Crystal record: NaAg3HfS4 (P-43m)

This crystal was built from NaAg3ZrTe4 (P-43m) by replacing Te by S, then replacing Zr by Hf.

How was it computed?
Our DFT code relaxed the cell in r2SCAN, with our DFT code's soft PAW datasets, plane waves to 500 eV, Gaussian smearing of 0.02 eV. That geometry also served for the hybrid HSE06 (VASP). A copy was also relaxed with PBEsol (our DFT code).

Computing times, on virtual CPUs of a shared Intel Xeon server
Method | k-points | One run
r2SCAN (our DFT code) | 5×5×5 | 80 s on 1 CPU
PBEsol (our DFT code) | 5×5×5 | 46 s on 1 CPU
MVS (VASP) | 5×5×5 | not given
MS2 (GPAW) | 5×5×5 | not given
ωB97X (VASP) | 3×3×3 | not given
HSE06 (VASP) | 3×3×3 | not given
One run is the wall time to compute the 9-atom cell from scratch, at fixed geometry with those k-points, plus any analysis of its bands, orbitals and charges, which differs between methods.

The formation energy's elemental references include the S8 molecule.

What does the calculation predict?
Property | r2SCAN | HSE06 | PBEsol
Band gap (eV) | 1.73 | 2.42 | 1.31
Formation energy (eV/atom) | −0.900 | n/a | −0.769
Volume per atom (Å³) | 25.31 | n/a | 24.25
Mean static permittivity | 6.8 | n/a | 7.1
Bulk modulus (GPa) | n/a | n/a | 39
Harmonic-mean electron mass (m_e) | 0.337 | n/a | 0.302

In r2SCAN the gap is indirect; the valence edge is mainly S p and Ag d; the conduction edge is mainly Ag s and S s. ωB97X typically makes a semiconductor's gap 4.2 eV too wide. The hybrid ωB97X in the program VASP disagrees on the band gap, giving 6.80 eV.

What is known of its stability?
At 0 K, r2SCAN finds no imaginary vibration at the zone centre.

Where are the atoms?
The crystal is cubic (P-43m). Its primitive cell in fractional coordinates:
a, b, c = 6.107, 6.107, 6.107 Å; α, β, γ = 90°, 90°, 90°
Na 0 0 0
Hf 0.5 0.5 0.5
Ag 0 0.5 0.5
Ag 0.5 0 0.5
Ag 0.5 0.5 0
S 0.2717 0.2717 0.2717
S 0.2717 0.7283 0.7283
S 0.7283 0.7283 0.2717
S 0.7283 0.2717 0.7283

Na has 4 S at 2.87 Å.